Relaxed structures: FeB2

Films of FeB2 with (10-10) faces were cut to different thicknesses. Each has the bulk's composition, and bare surfaces. The in-plane lattice was held at the bulk's, and all atoms relaxed.

FeB2 (P63/mmc), relaxed in PBEsol (GPAW):
{"group": "P6_3/mmc", "cell": {"a": 2.787, "c": 6.703}, "sites": [["B", "4f", "1/3", "2/3", 0.5575], ["Fe", "2c", "1/3", "2/3", 0.25]]}

The (10-10) surface of FeB2 (P63/mmc), 4.8 Å film, spin-polarized, relaxed in PBEsol (GPAW):
12
Lattice="2.7873 0 0 0 6.7033 0 0 0 16.2127" pbc="T T F"
B 1.394 0.464 6.646
B 1.394 2.887 6.646
Fe 1.394 5.027 6.612
B 0 3.68 7.18
B 0 6.375 7.18
Fe 0 1.676 7.41
Fe 0 5.027 8.803
B 0 0.329 9.033
B 0 3.023 9.033
Fe 1.394 1.676 9.601
B 1.394 3.816 9.567
B 1.394 6.239 9.567

The (10-10) surface of FeB2 (P63/mmc), 4.8 Å film, spin-polarized, relaxed in r2SCAN (VASP):
12
Lattice="2.7955 0 0 0 6.6779 0 0 0 16.2127" pbc="T T F"
Fe 1.398 5.008 6.609
B 1.398 0.491 6.668
B 1.398 2.848 6.668
B 0 3.653 7.144
B 0 6.364 7.144
Fe 0 1.669 7.436
Fe 0 5.008 8.777
B 0 0.314 9.069
B 0 3.025 9.069
B 1.398 3.83 9.544
B 1.398 6.187 9.544
Fe 1.398 1.669 9.603

The (10-10) surface of FeB2 (P63/mmc), 7.2 Å film, spin-polarized, relaxed in PBEsol (GPAW):
18
Lattice="2.7873 0 0 0 6.7033 0 0 0 18.6222" pbc="T T F"
B 1.394 0.452 6.643
B 1.394 2.899 6.643
Fe 1.394 5.027 6.652
B 0 3.699 7.201
B 0 6.356 7.201
Fe 0 1.676 7.406
B 0 0.36 8.918
B 0 2.992 8.918
Fe 0 5.027 8.915
Fe 1.394 1.676 9.708
B 1.394 3.711 9.704
B 1.394 6.344 9.704
Fe 1.394 5.027 11.216
B 1.394 0.347 11.421
B 1.394 3.004 11.421
Fe 0 1.676 11.97
B 0 3.804 11.979
B 0 6.251 11.979

The (10-10) surface of FeB2 (P63/mmc), 7.2 Å film, spin-polarized, relaxed in r2SCAN (VASP) (doubtful):
18
Lattice="2.7955 0 0 0 6.6779 0 0 0 18.6222" pbc="T T F"
B 1.398 0.498 6.648
B 1.398 2.841 6.648
Fe 1.398 5.008 6.616
B 0 3.653 7.156
B 0 6.364 7.156
Fe 0 1.669 7.407
B 0 0.349 8.909
B 0 2.99 8.909
Fe 0 5.008 8.925
Fe 1.398 1.669 9.697
B 1.398 3.688 9.713
B 1.398 6.329 9.713
Fe 1.398 5.008 11.215
B 1.398 0.314 11.467
B 1.398 3.025 11.467
Fe 0 1.669 12.006
B 0 3.837 11.975
B 0 6.18 11.975

The (10-10) surface of FeB2 (P63/mmc), 9.6 Å film, spin-polarized, relaxed in PBEsol (GPAW):
24
Lattice="2.7873 0 0 0 6.7033 0 0 0 21.0318" pbc="T T F"
B 1.394 0.458 6.642
B 1.394 2.893 6.642
Fe 1.394 5.027 6.65
B 0 3.697 7.191
B 0 6.358 7.191
Fe 0 1.676 7.408
B 0 0.351 8.911
B 0 3.001 8.911
Fe 0 5.027 8.913
Fe 1.394 1.676 9.715
B 1.394 3.743 9.711
B 1.394 6.312 9.711
B 1.394 0.392 11.321
B 1.394 2.96 11.321
Fe 1.394 5.027 11.317
Fe 0 1.676 12.118
B 0 3.702 12.121
B 0 6.353 12.121
Fe 0 5.027 13.623
B 0 0.345 13.84
B 0 3.007 13.84
Fe 1.394 1.676 14.382
B 1.394 3.81 14.39
B 1.394 6.245 14.39

The (10-10) surface of FeB2 (P63/mmc), 9.6 Å film, spin-polarized, relaxed in r2SCAN (VASP) (doubtful):
24
Lattice="2.7955 0 0 0 6.6779 0 0 0 21.0318" pbc="T T F"
B 1.398 0.509 6.646
B 1.398 2.83 6.646
Fe 1.398 5.008 6.603
B 0 3.649 7.133
B 0 6.368 7.133
Fe 0 1.669 7.415
B 0 0.341 8.894
B 0 2.998 8.894
Fe 0 5.008 8.938
Fe 1.398 1.669 9.705
B 1.398 3.723 9.711
B 1.398 6.294 9.711
B 1.398 0.384 11.321
B 1.398 2.955 11.321
Fe 1.398 5.008 11.326
Fe 0 1.669 12.093
B 0 3.68 12.138
B 0 6.337 12.138
Fe 0 5.008 13.617
B 0 0.31 13.899
B 0 3.029 13.899
Fe 1.398 1.669 14.428
B 1.398 3.848 14.386
B 1.398 6.169 14.386
